Crystal record: K3NaMg4Sb4 (I4mm)

This crystal was modelled from NaMgSb (P4/nmm) by replacing 75% of the Na by K in an ordered pattern.

The geometry is from PBEsol (VASP, 450 eV cutoff) under symmetry constraints. Values from the machine-learned potential PET-OMAD-S follow a separate relaxation.

Computing times, on virtual CPUs of a shared Intel Xeon server
Method | k-points | One run
PBEsol (VASP) | 5×5×5 | 2.6 min on 1 CPU
LAK (VASP) | 5×5×5 | 4 min on 2 CPUs
PET-OMAD-S | n/a | under 1 s on 1 CPU
One run is the wall time to compute the 12-atom cell from scratch, at fixed geometry with those k-points, plus any analysis of its bands, orbitals and charges, which differs between methods.

The thermal expansion is from quasi-harmonic theory to first order, for the perfect crystal. Against 85 measured crystals, PBEsol's mean coefficient was typically 8% off in insulators and 12% in metals, mostly too low, and one time in ten a quarter off or more. The phonons were computed in supercells, with k-meshes of their own. The learned potential's expansion is only a rough guide: typically 10% off PBEsol's, and at times a third or more. The heat capacity is that of harmonic phonons and any free electrons at the static lattice, with the work of expansion. Against 97 measured crystals, PBEsol's heat capacity was typically 1.5% off, and one time in ten 5% or more.

The crystal is tetragonal (I4mm). Its primitive cell in extended XYZ format, in Å:
12
Lattice="-4.7366 4.7366 0 -4.7366 -4.7366 0 4.7366 0 8.1224" pbc="T T T"
K -7.105 0 2.881
K -2.368 0 2.881
K 0 -2.368 5.212
Na 0 2.368 5.391
Mg 2.357 -2.368 8.11
Mg -2.357 -2.368 8.11
Mg 0 -4.725 8.11
Mg 0 -0.012 8.11
Sb 2.368 0 6.417
Sb -2.368 0 6.417
Sb -4.737 -2.368 1.709
Sb -4.737 2.368 1.631

At 0 K, PBEsol finds no imaginary vibration at the zone centre. Its PBEsol energy of mixing from NaMgSb and KMgSb in the P4/nmm structure is +7 meV/atom.

Property | Method and value
Band gap (eV) | PBEsol gives 1.17
Volume per atom (Å³) | PBEsol gives 30.37, PET-OMAD-S gives 30.18
Mean linear thermal expansion coefficient at 300 K (10⁻⁶/K) | PBEsol gives 22.4, PET-OMAD-S gives 23.9
Heat capacity at constant pressure at 300 K (J/(K·mol of atoms)) | PBEsol gives 24.5, PET-OMAD-S gives 24.6

In PBEsol the gap is direct in this ordered cell; the valence edge is mainly Sb p. LAK in the program VASP disagrees on the band gap, giving 1.81 eV.